Relaxed structures: Li2AgSn

In Li2AgSn, every Li atom was replaced by Na or Cd. Each began in the structure of Li2AgSn, and the atoms and the lattice relaxed within its symmetry.

Na2AgSn (F-43m), relaxed in LDA (GPAW):
{"group": "F-43m", "cell": {"a": 6.892}, "sites": [["Ag", "4d", 0.25, 0.25, 0.75], ["Na", "4b", 0, 0, 0.5], ["Na", "4c", 0.25, 0.25, 0.25], ["Sn", "4a", 0, 0, 0]]}

Na2AgSn (F-43m), relaxed in r2SCAN (VASP):
{"group": "F-43m", "cell": {"a": 7.068}, "sites": [["Ag", "4d", 0.25, 0.25, 0.75], ["Na", "4b", 0, 0, 0.5], ["Na", "4c", 0.25, 0.25, 0.25], ["Sn", "4a", 0, 0, 0]]}

Cd2AgSn (F-43m), unstable to distortion according to a learned potential, relaxed in LDA (GPAW):
{"group": "F-43m", "cell": {"a": 6.894}, "sites": [["Ag", "4d", 0.25, 0.25, 0.75], ["Cd", "4b", 0, 0, 0.5], ["Cd", "4c", 0.25, 0.25, 0.25], ["Sn", "4a", 0, 0, 0]]}

Cd2AgSn (F-43m), unstable to distortion according to a learned potential, relaxed in r2SCAN (VASP):
{"group": "F-43m", "cell": {"a": 7.09}, "sites": [["Ag", "4d", 0.25, 0.25, 0.75], ["Cd", "4b", 0, 0, 0.5], ["Cd", "4c", 0.25, 0.25, 0.25], ["Sn", "4a", 0, 0, 0]]}
